Tetragonal Tl2PBi from first principles

Tl2PBi was modelled from Al2AsBi (I-42d) by replacing Al by In, then replacing As by P, then replacing In by Tl.

Our DFT code relaxed the cell in r2SCAN, with our DFT code's soft PAW datasets, plane waves to 500 eV, Gaussian smearing of 0.1 eV. A copy was also relaxed with PBEsol (our DFT code), the machine-learned potential MACE-MPA-0 and the hybrid HSEsol (our DFT code).

Computing times, on virtual CPUs of a shared Intel Xeon server
Method | k-points | One run
r2SCAN (our DFT code) | 8×8×8 | 2.7 min on 2 CPUs
PBEsol (our DFT code) | 8×8×8 | 2.9 min on 1 CPU
r2SCAN+SOC (our DFT code) | 8×8×8 | 4.8 min on 6 CPUs
revTPSS (VASP) | 8×8×8 | not given
HSEsol (our DFT code) | 8×8×8 | 2.5 min on 16 CPUs
HSE06 (our DFT code) | 8×8×8 | 3.3 min on 16 CPUs
MACE-MPA-0 | n/a | under 1 s on 1 CPU
One run is the wall time to compute the 8-atom cell from scratch, at fixed geometry with those k-points, plus any analysis of its bands, orbitals and charges, which differs between methods.

The formation energy's elemental references include orthorhombic P. HSEsol tends to make a metal's bands too wide and its moments too large, so a GGA is often nearer to measurement. HSEsol is HSE06's screened hybrid on PBEsol in place of PBE. The density of states is a broadened average over interpolated bands, and can be 20% or more from the value at the Fermi level itself.

Formation energy (eV/atom): r2SCAN gives 0.185, PBEsol gives 0.244, MACE-MPA-0 gives 0.219
Volume per atom (Å³): r2SCAN gives 33.75, PBEsol gives 33.05, MACE-MPA-0 gives 34.20, HSEsol gives 32.13
Bulk modulus (GPa): MACE-MPA-0 gives 35
Density of states at E_F (states/eV per atom): r2SCAN gives 0.09, PBEsol gives 0.14
Highest phonon at Γ (cm⁻¹): r2SCAN gives 264, PBEsol gives 266, MACE-MPA-0 gives 246

It has no band gap in r2SCAN, and the states at the Fermi level are mainly Bi p and P p. r2SCAN-L in the program VASP has no result, as it failed a test of convergence.

At 0 K, r2SCAN finds no imaginary vibration at the zone centre. In r2SCAN it is unstable against its elements.

data_Tl2PBi
_symmetry_space_group_name_H-M 'I-42d'
_symmetry_Int_Tables_number 122
_cell_length_a 6.506
_cell_length_b 6.506
_cell_length_c 12.758
_cell_angle_alpha 90
_cell_angle_beta 90
_cell_angle_gamma 90
loop_
_atom_site_label
_atom_site_fract_x
_atom_site_fract_y
_atom_site_fract_z
Tl1 0.25 0.2079 0.375
P1 0 0 0.5
Bi1 0 0 0